Relaxed structures: Fe2OSeI2

In Fe2OSeI2, every Fe atom was replaced by V or Co. Each began in the structure of Fe2OSeI2, and the atoms and the lattice relaxed within its symmetry.

Fe2OSeI2 (P4mm), spin-polarized, unstable to distortion according to a learned potential, relaxed in PBE (VASP):
{"group": "P4mm", "cell": {"a": 3.858, "c": 9.099}, "sites": [["Fe", "2c", 0, 0.5, 0.0626], ["I", "1a", 0, 0, 0.6347], ["I", "1b", 0.5, 0.5, 0.2872], ["O", "1a", 0, 0, 0.0674], ["Se", "1b", 0.5, 0.5, 0.8855]]}
